Relaxed structures: Mg2ZrRh

In Mg2ZrRh, one Mg atom in 16 (next to 4 Mg and 4 Zr) was replaced by Cd, In or Sn. All runs used one cell of 32 atoms, in which the atoms and the lattice relaxed.

Mg2ZrRh (F-43m), relaxed in r2SCAN:
{"group": "F-43m", "cell": {"a": 6.608}, "sites": [["Mg", "4a", 0, 0, 0], ["Mg", "4d", 0.25, 0.25, 0.75], ["Rh", "4c", 0.25, 0.25, 0.25], ["Zr", "4b", 0, 0, 0.5]]}

Mg2ZrRh (F-43m), relaxed in PBEsol:
{"group": "F-43m", "cell": {"a": 6.565}, "sites": [["Mg", "4a", 0, 0, 0], ["Mg", "4d", 0.25, 0.25, 0.75], ["Rh", "4c", 0.25, 0.25, 0.25], ["Zr", "4b", 0, 0, 0.5]]}

Mg2ZrRh (F-43m), relaxed in r2SCAN+SOC:
{"group": "F-43m", "cell": {"a": 6.608}, "sites": [["Mg", "4a", 0, 0, 0], ["Mg", "4d", 0.25, 0.25, 0.75], ["Rh", "4c", 0.25, 0.25, 0.25], ["Zr", "4b", 0, 0, 0.5]]}

Mg2ZrRh (F-43m), relaxed in HSE06:
{"group": "F-43m", "cell": {"a": 6.592}, "sites": [["Mg", "4a", 0, 0, 0], ["Mg", "4d", 0.25, 0.25, 0.75], ["Rh", "4c", 0.25, 0.25, 0.25], ["Zr", "4b", 0, 0, 0.5]]}

Cd substituting for Mg (next to 4 Mg and 4 Zr) in Mg2ZrRh (F-43m), 1 in 16, relaxed in r2SCAN:
{"group": "F-43m", "cell": {"a": 13.222}, "sites": [["Cd", "4d", 0.25, 0.25, 0.75], ["Mg", "4c", 0.25, 0.25, 0.25], ["Mg", "16e", 0.1245, 0.1245, 0.1245], ["Mg", "16e", 0.1253, 0.1253, 0.6253], ["Mg", "24f", 0, 0, 0.2503], ["Rh", "4a", 0, 0, 0], ["Rh", "4b", 0, 0, 0.5], ["Rh", "24g", 0.002, 0.25, 0.25], ["Zr", "16e", 0.1241, 0.1241, 0.8759], ["Zr", "16e", 0.1246, 0.1246, 0.3754]]}

Cd substituting for Mg (next to 4 Mg and 4 Zr) in Mg2ZrRh (F-43m), 1 in 16, relaxed in PBEsol:
{"group": "F-43m", "cell": {"a": 13.136}, "sites": [["Cd", "4d", 0.25, 0.25, 0.75], ["Mg", "4c", 0.25, 0.25, 0.25], ["Mg", "16e", 0.1245, 0.1245, 0.1245], ["Mg", "16e", 0.1254, 0.1254, 0.6254], ["Mg", "24f", 0, 0, 0.2503], ["Rh", "4a", 0, 0, 0], ["Rh", "4b", 0, 0, 0.5], ["Rh", "24g", 0.0019, 0.25, 0.25], ["Zr", "16e", 0.1243, 0.1243, 0.8757], ["Zr", "16e", 0.1247, 0.1247, 0.3753]]}

Cd substituting for Mg (next to 4 Mg and 4 Zr) in Mg2ZrRh (F-43m), 1 in 16, relaxed in r2SCAN+SOC:
{"group": "F-43m", "cell": {"a": 13.222}, "sites": [["Cd", "4d", 0.25, 0.25, 0.75], ["Mg", "4c", 0.25, 0.25, 0.25], ["Mg", "16e", 0.1245, 0.1245, 0.1245], ["Mg", "16e", 0.1253, 0.1253, 0.6253], ["Mg", "24f", 0, 0, 0.2503], ["Rh", "4a", 0, 0, 0], ["Rh", "4b", 0, 0, 0.5], ["Rh", "24g", 0.002, 0.25, 0.25], ["Zr", "16e", 0.1241, 0.1241, 0.8759], ["Zr", "16e", 0.1246, 0.1246, 0.3754]]}

Cd substituting for Mg (next to 4 Mg and 4 Zr) in Mg2ZrRh (F-43m), 1 in 16, relaxed in HSE06:
{"group": "F-43m", "cell": {"a": 13.19}, "sites": [["Cd", "4d", 0.25, 0.25, 0.75], ["Mg", "4c", 0.25, 0.25, 0.25], ["Mg", "16e", 0.1244, 0.1244, 0.1244], ["Mg", "16e", 0.125, 0.125, 0.625], ["Mg", "24f", 0, 0, 0.2506], ["Rh", "4a", 0, 0, 0], ["Rh", "4b", 0, 0, 0.5], ["Rh", "24g", 0.0018, 0.25, 0.25], ["Zr", "16e", 0.1235, 0.1235, 0.8765], ["Zr", "16e", 0.1244, 0.1244, 0.3756]]}

In substituting for Mg (next to 4 Mg and 4 Zr) in Mg2ZrRh (F-43m), 1 in 16, relaxed in r2SCAN:
{"group": "F-43m", "cell": {"a": 13.232}, "sites": [["In", "4d", 0.25, 0.25, 0.75], ["Mg", "4c", 0.25, 0.25, 0.25], ["Mg", "16e", 0.1243, 0.1243, 0.6243], ["Mg", "16e", 0.1246, 0.1246, 0.1246], ["Mg", "24f", 0, 0, 0.2509], ["Rh", "4a", 0, 0, 0], ["Rh", "4b", 0, 0, 0.5], ["Rh", "24g", 0.0017, 0.25, 0.25], ["Zr", "16e", 0.1233, 0.1233, 0.8767], ["Zr", "16e", 0.1249, 0.1249, 0.3751]]}

In substituting for Mg (next to 4 Mg and 4 Zr) in Mg2ZrRh (F-43m), 1 in 16, relaxed in PBEsol:
{"group": "F-43m", "cell": {"a": 13.146}, "sites": [["In", "4d", 0.25, 0.25, 0.75], ["Mg", "4c", 0.25, 0.25, 0.25], ["Mg", "16e", 0.1243, 0.1243, 0.6243], ["Mg", "16e", 0.1246, 0.1246, 0.1246], ["Mg", "24f", 0, 0, 0.2508], ["Rh", "4a", 0, 0, 0], ["Rh", "4b", 0, 0, 0.5], ["Rh", "24g", 0.0016, 0.25, 0.25], ["Zr", "16e", 0.1235, 0.1235, 0.8765], ["Zr", "16e", 0.125, 0.125, 0.375]]}

In substituting for Mg (next to 4 Mg and 4 Zr) in Mg2ZrRh (F-43m), 1 in 16, relaxed in r2SCAN+SOC:
{"group": "F-43m", "cell": {"a": 13.232}, "sites": [["In", "4d", 0.25, 0.25, 0.75], ["Mg", "4c", 0.25, 0.25, 0.25], ["Mg", "16e", 0.1243, 0.1243, 0.6243], ["Mg", "16e", 0.1246, 0.1246, 0.1246], ["Mg", "24f", 0, 0, 0.2509], ["Rh", "4a", 0, 0, 0], ["Rh", "4b", 0, 0, 0.5], ["Rh", "24g", 0.0017, 0.25, 0.25], ["Zr", "16e", 0.1232, 0.1232, 0.8768], ["Zr", "16e", 0.1249, 0.1249, 0.3751]]}

In substituting for Mg (next to 4 Mg and 4 Zr) in Mg2ZrRh (F-43m), 1 in 16, relaxed in HSE06:
{"group": "F-43m", "cell": {"a": 13.197}, "sites": [["In", "4d", 0.25, 0.25, 0.75], ["Mg", "4c", 0.25, 0.25, 0.25], ["Mg", "16e", 0.1239, 0.1239, 0.6239], ["Mg", "16e", 0.1245, 0.1245, 0.1245], ["Mg", "24f", 0, 0, 0.2511], ["Rh", "4a", 0, 0, 0], ["Rh", "4b", 0, 0, 0.5], ["Rh", "24g", 0.0013, 0.25, 0.25], ["Zr", "16e", 0.1227, 0.1227, 0.8773], ["Zr", "16e", 0.1245, 0.1245, 0.3755]]}

Sn substituting for Mg (next to 4 Mg and 4 Zr) in Mg2ZrRh (F-43m), 1 in 16, relaxed in r2SCAN:
{"group": "F-43m", "cell": {"a": 13.233}, "sites": [["Mg", "4c", 0.25, 0.25, 0.25], ["Mg", "16e", 0.1237, 0.1237, 0.6237], ["Mg", "16e", 0.1245, 0.1245, 0.1245], ["Mg", "24f", 0, 0, 0.2507], ["Rh", "4a", 0, 0, 0], ["Rh", "4b", 0, 0, 0.5], ["Rh", "24g", 0.0024, 0.25, 0.25], ["Sn", "4d", 0.25, 0.25, 0.75], ["Zr", "16e", 0.1234, 0.1234, 0.8766], ["Zr", "16e", 0.1248, 0.1248, 0.3752]]}

Sn substituting for Mg (next to 4 Mg and 4 Zr) in Mg2ZrRh (F-43m), 1 in 16, relaxed in PBEsol:
{"group": "F-43m", "cell": {"a": 13.147}, "sites": [["Mg", "4c", 0.25, 0.25, 0.25], ["Mg", "16e", 0.1236, 0.1236, 0.6236], ["Mg", "16e", 0.1246, 0.1246, 0.1246], ["Mg", "24f", 0, 0, 0.2506], ["Rh", "4a", 0, 0, 0], ["Rh", "4b", 0, 0, 0.5], ["Rh", "24g", 0.0021, 0.25, 0.25], ["Sn", "4d", 0.25, 0.25, 0.75], ["Zr", "16e", 0.1236, 0.1236, 0.8764], ["Zr", "16e", 0.125, 0.125, 0.375]]}

Sn substituting for Mg (next to 4 Mg and 4 Zr) in Mg2ZrRh (F-43m), 1 in 16, relaxed in r2SCAN+SOC:
{"group": "F-43m", "cell": {"a": 13.233}, "sites": [["Mg", "4c", 0.25, 0.25, 0.25], ["Mg", "16e", 0.1237, 0.1237, 0.6237], ["Mg", "16e", 0.1245, 0.1245, 0.1245], ["Mg", "24f", 0, 0, 0.2507], ["Rh", "4a", 0, 0, 0], ["Rh", "4b", 0, 0, 0.5], ["Rh", "24g", 0.0024, 0.25, 0.25], ["Sn", "4d", 0.25, 0.25, 0.75], ["Zr", "16e", 0.1233, 0.1233, 0.8767], ["Zr", "16e", 0.1248, 0.1248, 0.3752]]}

Sn substituting for Mg (next to 4 Mg and 4 Zr) in Mg2ZrRh (F-43m), 1 in 16, relaxed in HSE06:
{"group": "F-43m", "cell": {"a": 13.196}, "sites": [["Mg", "4c", 0.25, 0.25, 0.25], ["Mg", "16e", 0.1233, 0.1233, 0.6233], ["Mg", "16e", 0.1244, 0.1244, 0.1244], ["Mg", "24f", 0, 0, 0.2508], ["Rh", "4a", 0, 0, 0], ["Rh", "4b", 0, 0, 0.5], ["Rh", "24g", 0.0019, 0.25, 0.25], ["Sn", "4d", 0.25, 0.25, 0.75], ["Zr", "16e", 0.1229, 0.1229, 0.8771], ["Zr", "16e", 0.1244, 0.1244, 0.3756]]}
